Ag2CuAl2 (Immm)

The starting structure is that of Ag (Fm-3m), with 1/5 of the Ag replaced by Cu and 2/5 of the Ag replaced by Al in one ordered arrangement.

The geometry is from PBE (VASP, 500 eV cutoff) under symmetry constraints. Values from the machine-learned potential PET-MAD-S 1.6 follow a separate relaxation.

Computing times, on virtual CPUs of a shared server
Method | k-points | One run
PBE (VASP) | 12×12×12 | 2.6 min on 1 CPU
r2SCAN (VASP) | 12×12×12 | 6.9 min on 2 CPUs
PET-MAD-S 1.6 | n/a | under 1 s on 1 CPU
One run is the wall time to compute the 5-atom cell from scratch, at fixed geometry with those k-points, plus any analysis of its bands, orbitals and charges, which differs between methods.

The density of states is a broadened average over interpolated bands, and can be 20% or more from the value at the Fermi level itself.

The crystal is orthorhombic (Immm). Its primitive cell in extended XYZ format, in Å:
5
Lattice="-2.9823 0 0 0 3.9221 0 1.4911 -1.9611 -6.7956" pbc="T T T"
Al -1.491 1.961 -4.172
Al 0 0 -2.623
Cu 0 0 0
Ag 0 0 -5.393
Ag -1.491 1.961 -1.402

At 0 K, PBE finds no imaginary vibration at the zone centre.

Property | Method and value
Formation energy (eV/atom) | PBE gives −0.032, PET-MAD-S 1.6 gives 0.007
Volume per atom (Å³) | PBE gives 15.90, PET-MAD-S 1.6 gives 15.45
Bulk modulus (GPa) | PBE gives 97, PET-MAD-S 1.6 gives 96
Density of states at E_F (states/eV per atom) | PBE gives 0.29
Shear modulus (GPa) | PBE gives 39, PET-MAD-S 1.6 gives 24
Debye temperature from elasticity (K) | PBE gives 312, PET-MAD-S 1.6 gives 248
Highest phonon at Γ (cm⁻¹) | PBE gives 269, PET-MAD-S 1.6 gives 281

It has no band gap in PBE.